Relaxed structures: CsBrF

Biaxial strain was applied to CsBrF in the (001) plane. Positive strain is tensile. Indices refer to the conventional cell of the ordered crystal (I4/mmm). The atoms and the rest of the lattice relaxed, so that the only stress is the imposed one.

CsBrF (I4/mmm), -1.5% biaxial strain in the (001) plane, relaxed in PBEsol (VASP):
{"group": "I4/mmm", "cell": {"a": 4.214, "c": 19.736}, "sites": [["Br", "4e", 0, 0, 0.0606], ["Cs", "4e", 0, 0, 0.3317], ["F", "4e", 0, 0, 0.1838]]}

CsBrF (I4/mmm), -0.75% biaxial strain in the (001) plane, relaxed in PBEsol (VASP):
{"group": "I4/mmm", "cell": {"a": 4.247, "c": 19.669}, "sites": [["Br", "4e", 0, 0, 0.0609], ["Cs", "4e", 0, 0, 0.3319], ["F", "4e", 0, 0, 0.1842]]}

CsBrF (I4/mmm), +0.75% biaxial strain in the (001) plane, relaxed in PBEsol (VASP):
{"group": "I4/mmm", "cell": {"a": 4.311, "c": 19.537}, "sites": [["Br", "4e", 0, 0, 0.0614], ["Cs", "4e", 0, 0, 0.3323], ["F", "4e", 0, 0, 0.1849]]}

CsBrF (I4/mmm), +1.5% biaxial strain in the (001) plane, relaxed in PBEsol (VASP):
{"group": "I4/mmm", "cell": {"a": 4.343, "c": 19.47}, "sites": [["Br", "4e", 0, 0, 0.0617], ["Cs", "4e", 0, 0, 0.3326], ["F", "4e", 0, 0, 0.1853]]}

CsBrF (I4/mmm), +1.5% biaxial strain in the (001) plane, other dimensions held, relaxed in PBEsol (VASP):
{"group": "I4/mmm", "cell": {"a": 4.343, "c": 19.602}, "sites": [["Br", "4e", 0, 0, 0.0613], ["Cs", "4e", 0, 0, 0.3322], ["F", "4e", 0, 0, 0.1847]]}
